Tetragonal FeCo2Pd from first principles

FeCo2Pd was derived from FeCo2Ni (P4/mmm; itself made from FePt2Ni by substitution) by replacing Ni by Pd.

The geometry is from PBEsol (VASP, 500 eV cutoff) under symmetry constraints. Single-point runs followed with MS2 (GPAW). Values from the machine-learned potential PET-OMat-S follow a separate relaxation.

Computing times, on virtual CPUs of a shared server
Method | k-points | One run
PBEsol (VASP) | 10×10×10 | not given
MS2 (GPAW) | 10×10×10 | 9 min on 8 CPUs
PET-OMat-S | n/a | under 1 s on 1 CPU
One run is the wall time to compute the 4-atom cell from scratch, at fixed geometry with those k-points, plus any analysis of its bands, orbitals and charges, which differs between methods.

The plasma energy is the unscreened one, from the bands' slopes on the Fermi surface, which was sampled on a fine grid of its own, and not on the k-mesh. It is not the plasmon's energy, which is shifted by transitions between bands. Among metals that have been measured, Drude fits to optical data mostly come within 10% of such values for simple and noble metals. They are up to about 40% lower for transition metals and their compounds, and lower still for strongly correlated ones. The mean over directions is a root mean square. Bulk FeCo2Pd was computed with parallel spins. At its relaxed geometry under PBEsol, the lower of two antiparallel starts ends about 145 meV per magnetic atom higher, and no other order was tried.

The crystal is tetragonal (P4/mmm). Its primitive cell in POSCAR format:
FeCo2Pd
1.0
3.611 0 0
0 3.611 0
0 0 3.6201
Fe Co Pd
1 2 1
Direct
0 0 0
0.5 0 0.5
0 0.5 0.5
0.5 0.5 0

Method | Formation energy (eV/atom) | Spin moment per atom (μB) | Volume per atom (Å³) | Drude plasma energy (mean over directions), in eV
PBEsol | 0.039 | 1.61 | 11.80 | 6.25
PET-OMat-S | 0.022 | n/a | 12.34 | n/a
MS2 | n/a | 1.65 | n/a | n/a

It has no band gap in PBEsol, and the states at the Fermi level are mainly Co d.

At 0 K, PBEsol finds no imaginary vibration at the zone centre. In PBEsol it is unstable against its elements.